Relaxed structures: IrPt4Ni5

The amount of Pd in IrPt4Ni5 was varied, by putting it in place of one Pt atom (site 2 of 2) in cells of 40, 20 and 10 atoms. In each cell the atoms and the lattice relaxed.

IrPt4Ni5 (P4/mmm), spin-polarized, relaxed in PBEsol (our DFT code):
{"group": "P4/mmm", "cell": {"a": 2.669, "c": 17.812}, "sites": [["Ir", "1d", 0.5, 0.5, 0.5], ["Ni", "1a", 0, 0, 0], ["Ni", "2g", 0, 0, 0.2013], ["Ni", "2g", 0, 0, 0.4039], ["Pt", "2h", 0.5, 0.5, 0.1007], ["Pt", "2h", 0.5, 0.5, 0.3021]]}

IrPt4Ni5 (P4/mmm), spin-polarized, relaxed in HSE06 (our DFT code) (doubtful):
{"group": "P4/mmm", "cell": {"a": 2.728, "c": 18.061}, "sites": [["Ir", "1d", 0.5, 0.5, 0.5], ["Ni", "1a", 0, 0, 0], ["Ni", "2g", 0, 0, 0.2011], ["Ni", "2g", 0, 0, 0.4023], ["Pt", "2h", 0.5, 0.5, 0.1005], ["Pt", "2h", 0.5, 0.5, 0.3013]]}

IrPt4Ni5 (P4/mmm), spin-polarized, relaxed in LDA (SIESTA) (doubtful):
{"group": "P4/mmm", "cell": {"a": 2.656, "c": 17.537}, "sites": [["Ir", "1d", 0.5, 0.5, 0.5], ["Ni", "1a", 0, 0, 0], ["Ni", "2g", 0, 0, 0.2011], ["Ni", "2g", 0, 0, 0.4038], ["Pt", "2h", 0.5, 0.5, 0.1005], ["Pt", "2h", 0.5, 0.5, 0.3018]]}

Pd substituting for Pt (site 2 of 2) in IrPt4Ni5 (P4/mmm), 6.25% Pd, spin-polarized, relaxed in PBEsol (our DFT code):
{"group": "I4mm", "cell": {"a": 5.336, "c": 35.621}, "sites": [["Ir", "2a", 0, 0, 0.0002], ["Ir", "2a", 0, 0, 0.4996], ["Ir", "4b", 0, 0.5, 0.4998], ["Ni", "8c", 0.2489, 0.2489, 0.9519], ["Ni", "8c", 0.2489, 0.2489, 0.8507], ["Ni", "8c", 0.2495, 0.2495, 0.2501], ["Ni", "8c", 0.2497, 0.2497, 0.548], ["Ni", "8c", 0.2499, 0.2499, 0.6493], ["Pd", "2a", 0, 0, 0.4012], ["Pt", "2a", 0, 0, 0.0989], ["Pt", "2a", 0, 0, 0.1997], ["Pt", "2a", 0, 0, 0.3009], ["Pt", "2a", 0, 0, 0.5989], ["Pt", "2a", 0, 0, 0.6997], ["Pt", "2a", 0, 0, 0.8001], ["Pt", "2a", 0, 0, 0.901], ["Pt", "4b", 0, 0.5, 0.0989], ["Pt", "4b", 0, 0.5, 0.1996], ["Pt", "4b", 0, 0.5, 0.3005], ["Pt", "4b", 0, 0.5, 0.401]]}

Pd substituting for Pt (site 2 of 2) in IrPt4Ni5 (P4/mmm), 12.5% Pd, spin-polarized, relaxed in PBEsol (our DFT code):
20
Lattice="-2.6687 2.6687 0 -2.6687 -2.6687 0 2.6687 0 17.7897" pbc="T T T"
Ni -2.669 0 0.004
Ni 0 0 0.004
Pt -1.334 -1.334 1.8
Pt -1.334 1.334 1.799
Ni -2.669 0 3.584
Ni 0 0 3.584
Pd -1.334 -1.334 5.378
Pt -1.334 1.334 5.373
Ni -2.669 0 7.183
Ni 0 0 7.183
Ir -1.334 -1.334 8.887
Ir -1.334 1.334 8.886
Ni -2.669 0 10.601
Ni 0 0 10.601
Pt -1.334 -1.334 12.412
Pt -1.334 1.334 12.414
Ni -2.669 0 14.207
Ni 0 0 14.207
Pt -1.334 -1.334 15.999
Pt -1.334 1.334 15.999

Pd substituting for Pt (site 2 of 2) in IrPt4Ni5 (P4/mmm), 25% Pd, spin-polarized, relaxed in PBEsol (our DFT code):
10
Lattice="2.6667 0 0 0 2.6667 0 0 0 17.7923" pbc="T T T"
Ni 0 0 0.01
Pt 1.333 1.333 1.809
Ni 0 0 3.588
Pd 1.333 1.333 5.377
Ni 0 0 7.183
Ir 1.333 1.333 8.879
Ni 0 0 10.596
Pt 1.333 1.333 12.411
Ni 0 0 14.209
Pt 1.333 1.333 16.004

Pd substituting for Pt (site 2 of 2) in IrPt4Ni5 (P4/mmm), 25% Pd, spin-polarized, relaxed in HSE06 (our DFT code) (doubtful):
10
Lattice="2.732 0 0 0 2.732 0 0 0 17.9895" pbc="T T T"
Ni 0 0 0.009
Pt 1.366 1.366 1.827
Ni 0 0 3.628
Pd 1.366 1.366 5.423
Ni 0 0 7.234
Ir 1.366 1.366 8.961
Ni 0 0 10.744
Pt 1.366 1.366 12.564
Ni 0 0 14.373
Pt 1.366 1.366 16.188

Pd substituting for Pt (site 2 of 2) in IrPt4Ni5 (P4/mmm), 25% Pd, spin-polarized, relaxed in LDA (SIESTA) (doubtful):
10
Lattice="2.6516 0 0 0 2.6516 0 0 0 17.524" pbc="T T T"
Ni 0 0 0.012
Pt 1.326 1.326 1.784
Ni 0 0 3.539
Pd 1.326 1.326 5.295
Ni 0 0 7.068
Ir 1.326 1.326 8.74
Ni 0 0 10.433
Pt 1.326 1.326 12.224
Ni 0 0 13.996
Pt 1.326 1.326 15.766
